Relaxed structures: PdIn

In PdIn, one In atom in 16 was replaced by Si, Nb or Ru. All runs used one cell of 32 atoms, in which the atoms and the lattice relaxed.

Si substituting for In in PdIn (Pm-3m), 1 in 16, relaxed in r2SCAN:
{"group": "Fm-3m", "cell": {"a": 13.033}, "sites": [["In", "4a", 0, 0, 0], ["In", "8c", 0.25, 0.25, 0.25], ["In", "24d", 0, 0.25, 0.25], ["In", "24e", 0, 0, 0.2455], ["Pd", "32f", 0.115, 0.115, 0.385], ["Pd", "32f", 0.1266, 0.1266, 0.1266], ["Si", "4b", 0, 0, 0.5]]}

Si substituting for In in PdIn (Pm-3m), 1 in 16, relaxed in PBEsol:
{"group": "Fm-3m", "cell": {"a": 12.959}, "sites": [["In", "4a", 0, 0, 0], ["In", "8c", 0.25, 0.25, 0.25], ["In", "24d", 0, 0.25, 0.25], ["In", "24e", 0, 0, 0.2457], ["Pd", "32f", 0.1154, 0.1154, 0.3846], ["Pd", "32f", 0.1263, 0.1263, 0.1263], ["Si", "4b", 0, 0, 0.5]]}

Si substituting for In in PdIn (Pm-3m), 1 in 16, relaxed in HSE06:
{"group": "Fm-3m", "cell": {"a": 13.039}, "sites": [["In", "4a", 0, 0, 0], ["In", "8c", 0.25, 0.25, 0.25], ["In", "24d", 0, 0.25, 0.25], ["In", "24e", 0, 0, 0.2458], ["Pd", "32f", 0.1152, 0.1152, 0.3848], ["Pd", "32f", 0.1264, 0.1264, 0.1264], ["Si", "4b", 0, 0, 0.5]]}

Si substituting for In in PdIn (Pm-3m), 1 in 16, relaxed in HSEsol:
{"group": "Fm-3m", "cell": {"a": 12.896}, "sites": [["In", "4a", 0, 0, 0], ["In", "8c", 0.25, 0.25, 0.25], ["In", "24d", 0, 0.25, 0.25], ["In", "24e", 0, 0, 0.246], ["Pd", "32f", 0.1157, 0.1157, 0.3843], ["Pd", "32f", 0.1263, 0.1263, 0.1263], ["Si", "4b", 0, 0, 0.5]]}

Nb substituting for In in PdIn (Pm-3m), 1 in 16, relaxed in r2SCAN:
{"group": "Fm-3m", "cell": {"a": 13.067}, "sites": [["In", "4a", 0, 0, 0], ["In", "8c", 0.25, 0.25, 0.25], ["In", "24d", 0, 0.25, 0.25], ["In", "24e", 0, 0, 0.2503], ["Nb", "4b", 0, 0, 0.5], ["Pd", "32f", 0.1222, 0.1222, 0.3778], ["Pd", "32f", 0.1252, 0.1252, 0.1252]]}

Nb substituting for In in PdIn (Pm-3m), 1 in 16, relaxed in PBEsol:
{"group": "Fm-3m", "cell": {"a": 12.984}, "sites": [["In", "4a", 0, 0, 0], ["In", "8c", 0.25, 0.25, 0.25], ["In", "24d", 0, 0.25, 0.25], ["In", "24e", 0, 0, 0.2506], ["Nb", "4b", 0, 0, 0.5], ["Pd", "32f", 0.1223, 0.1223, 0.3777], ["Pd", "32f", 0.125, 0.125, 0.125]]}

Nb substituting for In in PdIn (Pm-3m), 1 in 16, relaxed in HSE06:
{"group": "Fm-3m", "cell": {"a": 13.074}, "sites": [["In", "4a", 0, 0, 0], ["In", "8c", 0.25, 0.25, 0.25], ["In", "24d", 0, 0.25, 0.25], ["In", "24e", 0, 0, 0.25], ["Nb", "4b", 0, 0, 0.5], ["Pd", "32f", 0.1216, 0.1216, 0.3784], ["Pd", "32f", 0.1254, 0.1254, 0.1254]]}

Nb substituting for In in PdIn (Pm-3m), 1 in 16, relaxed in HSEsol:
{"group": "Fm-3m", "cell": {"a": 12.932}, "sites": [["In", "4a", 0, 0, 0], ["In", "8c", 0.25, 0.25, 0.25], ["In", "24d", 0, 0.25, 0.25], ["In", "24e", 0, 0, 0.25], ["Nb", "4b", 0, 0, 0.5], ["Pd", "32f", 0.1221, 0.1221, 0.3779], ["Pd", "32f", 0.1252, 0.1252, 0.1252]]}

Ru substituting for In in PdIn (Pm-3m), 1 in 16, relaxed in r2SCAN:
{"group": "Fm-3m", "cell": {"a": 13.023}, "sites": [["In", "4a", 0, 0, 0], ["In", "8c", 0.25, 0.25, 0.25], ["In", "24d", 0, 0.25, 0.25], ["In", "24e", 0, 0, 0.2646], ["Pd", "32f", 0.1222, 0.1222, 0.1222], ["Pd", "32f", 0.1292, 0.1292, 0.3708], ["Ru", "4b", 0, 0, 0.5]]}

Ru substituting for In in PdIn (Pm-3m), 1 in 16, relaxed in PBEsol:
{"group": "Fm-3m", "cell": {"a": 12.942}, "sites": [["In", "4a", 0, 0, 0], ["In", "8c", 0.25, 0.25, 0.25], ["In", "24d", 0, 0.25, 0.25], ["In", "24e", 0, 0, 0.2636], ["Pd", "32f", 0.1223, 0.1223, 0.1223], ["Pd", "32f", 0.1287, 0.1287, 0.3713], ["Ru", "4b", 0, 0, 0.5]]}

Ru substituting for In in PdIn (Pm-3m), 1 in 16, relaxed in HSE06:
{"group": "Fm-3m", "cell": {"a": 13.034}, "sites": [["In", "4a", 0, 0, 0], ["In", "8c", 0.25, 0.25, 0.25], ["In", "24d", 0, 0.25, 0.25], ["In", "24e", 0, 0, 0.2672], ["Pd", "32f", 0.122, 0.122, 0.122], ["Pd", "32f", 0.13, 0.13, 0.37], ["Ru", "4b", 0, 0, 0.5]]}

Ru substituting for In in PdIn (Pm-3m), 1 in 16, relaxed in HSEsol:
{"group": "Fm-3m", "cell": {"a": 12.892}, "sites": [["In", "4a", 0, 0, 0], ["In", "8c", 0.25, 0.25, 0.25], ["In", "24d", 0, 0.25, 0.25], ["In", "24e", 0, 0, 0.2661], ["Pd", "32f", 0.122, 0.122, 0.122], ["Pd", "32f", 0.1297, 0.1297, 0.3703], ["Ru", "4b", 0, 0, 0.5]]}
